Computed properties of LaPrSc2Pt4Ge4 (C2/m)

LaPrSc2Pt4Ge4 was modelled from LaScPt2Ge2 (P-3m1) by replacing 50% of the La by Pr in an ordered pattern.

How was it computed?
We optimised the atoms and lattice with plane-wave PBEsol in VASP, keeping the symmetry. We then ran SOGGA11 (VASP) on the result. For comparison we relaxed it with the machine-learned potential MACE-MPA-0.

Computing times, on virtual CPUs of a shared Intel Xeon server
Method | k-points | One run
PBEsol (VASP) | 7×7×7 | 19 min on 16 CPUs
SOGGA11 (VASP) | 7×7×7 | 13 min on 16 CPUs
MACE-MPA-0 | n/a | under 1 s on 1 CPU
One run is the wall time to compute the 12-atom cell from scratch, at fixed geometry with those k-points, plus any analysis of its bands, orbitals and charges, which differs between methods.

PBEsol: Without U the 4f levels lie too near the Fermi level. SOGGA11: Without U the 4f levels lie too near the Fermi level. SOGGA11 is a GGA of the Minnesota family, which keeps the gradient expansion to second order and was otherwise fitted to molecules. The density of states is a broadened average over interpolated bands, and can be 20% or more from the value at the Fermi level itself. The spins were started parallel, and another order may lie lower.

Where are the atoms?
The crystal is monoclinic (C2/m). Its primitive cell in extended XYZ format, in Å:
12
Lattice="-4.3447 0 0 0 7.55 0.0016 2.1724 -3.7765 -6.9765" pbc="T T T"
Sc -2.172 3.789 -3.498
Sc 0 -0.015 -3.477
Ge -2.172 6.302 -1.968
Ge 0 2.511 -2.028
Ge 0 -2.529 -5.007
Ge -2.172 1.262 -4.946
Pr 0 0 0
La -2.172 3.775 0.001
Pt -2.172 -1.261 -4.848
Pt 0 2.519 -4.851
Pt 0 5.035 -2.127
Pt -2.172 1.255 -2.124

What does the calculation predict?
Formation energy (eV/atom): PBEsol gives −1.107, MACE-MPA-0 gives −1.088
Spin moment per atom (μB): PBEsol gives 0.17, SOGGA11 gives 0.17
Volume per atom (Å³): PBEsol gives 19.07, MACE-MPA-0 gives 20.20
Bulk modulus (GPa): MACE-MPA-0 gives 100
Density of states within 0.4 eV of E_F (states/eV per atom): PBEsol gives 0.87, SOGGA11 gives 0.76

It has no band gap in PBEsol, and the states at the Fermi level are mainly Pr f.

What is known of its stability?
At 0 K, MACE-MPA-0 finds no imaginary vibration in a supercell of 24 atoms.